Monoclinic HfTaSe3Te from first principles

The starting structure is that of HfSe2 (P-3m1), with 1/4 of the Se replaced by Te and 1/2 of the Hf replaced by Ta in one ordered arrangement.

Method
Structure relaxed by r2SCAN+D3(BJ) in our DFT code. Relaxed separately: PBE+D3(BJ) (our DFT code).

Computing times, on virtual CPUs of a shared Intel Xeon (Granite Rapids) server
Method | k-points | One run
r2SCAN+D3(BJ) (our DFT code) | 5×8×3 | 1.8 min on 8 CPUs
r2SCAN+D3(BJ) (VASP) | 5×8×3 | not given
PBE+D3(BJ) (our DFT code) | 5×8×3 | 1.8 min on 4 CPUs
r2SCAN (VASP) | 5×8×3 | not given
One run is the wall time to compute the 12-atom cell from scratch, at fixed geometry with those k-points, plus any analysis of its bands, orbitals and charges, which differs between methods.

The density of states is a broadened average over interpolated bands, and can be 20% or more from the value at the Fermi level itself.

Structure
data_HfTaSe3Te
_symmetry_space_group_name_H-M 'Pm'
_symmetry_Int_Tables_number 6
_cell_length_a 6.336
_cell_length_b 3.651
_cell_length_c 12.777
_cell_angle_alpha 90
_cell_angle_beta 90.12
_cell_angle_gamma 90
loop_
_atom_site_label
_atom_site_fract_x
_atom_site_fract_y
_atom_site_fract_z
Se1 0.8412 0.5 0.3661
Se2 0.6743 0 0.1302
Se3 0.8393 0.5 0.8824
Se4 0.3248 0 0.3633
Se5 0.1604 0.5 0.1288
Se6 0.3261 0 0.8812
Te1 0.6704 0 0.6333
Te2 0.1647 0.5 0.6321
Hf1 0.5002 0.5 0.0058
Hf2 0.4995 0.5 0.4832
Ta1 0.0001 0 0.0056
Ta2 0.9991 0 0.4879

Properties
Property | r2SCAN+D3(BJ) | PBE+D3(BJ)
Formation energy (eV/atom) | −1.055 | −0.909
Density of states within 0.4 eV of E_F (states/eV per atom) | 0.40 | 0.41